Relaxed structures: PbO

Hydrostatic pressure was applied to PbO. The atoms and the lattice relaxed at each pressure.

PbO (Pbcm), at 1 GPa, relaxed in r2SCAN+rVV10 (VASP):
{"group": "Pbcm", "cell": {"a": 5.817, "b": 5.425, "c": 4.714}, "sites": [["O", "4d", 0.1378, 0.589, 0.25], ["Pb", "4d", 0.2354, 0.5072, 0.75]]}

PbO (Pbcm), at 2 GPa, relaxed in r2SCAN+rVV10 (VASP):
{"group": "Pbcm", "cell": {"a": 5.742, "b": 5.36, "c": 4.708}, "sites": [["O", "4d", 0.1403, 0.5866, 0.25], ["Pb", "4d", 0.2388, 0.5048, 0.75]]}

PbO (Pbcm), at 3 GPa, relaxed in r2SCAN+rVV10 (VASP):
{"group": "Pbcm", "cell": {"a": 5.686, "b": 5.303, "c": 4.701}, "sites": [["O", "4d", 0.1421, 0.5843, 0.25], ["Pb", "4d", 0.2415, 0.5028, 0.75]]}

PbO (Pbcm), at 3 GPa, relaxed in rev-vdW-DF2 (VASP):
{"group": "Pbcm", "cell": {"a": 5.674, "b": 5.288, "c": 4.772}, "sites": [["O", "4d", 0.1476, 0.5781, 0.25], ["Pb", "4d", 0.2426, 0.5014, 0.75]]}

PbO (Pbcm), at 4 GPa, relaxed in r2SCAN+rVV10 (VASP):
{"group": "Pbcm", "cell": {"a": 5.639, "b": 5.254, "c": 4.694}, "sites": [["O", "4d", 0.1434, 0.5823, 0.25], ["Pb", "4d", 0.2438, 0.5011, 0.75]]}

PbO (Pbcm), at 4 GPa, relaxed in rev-vdW-DF2 (VASP):
{"group": "Pbcm", "cell": {"a": 5.626, "b": 5.231, "c": 4.767}, "sites": [["O", "4d", 0.149, 0.575, 0.25], ["Pb", "4d", 0.2451, 0.0003, 0.25]]}
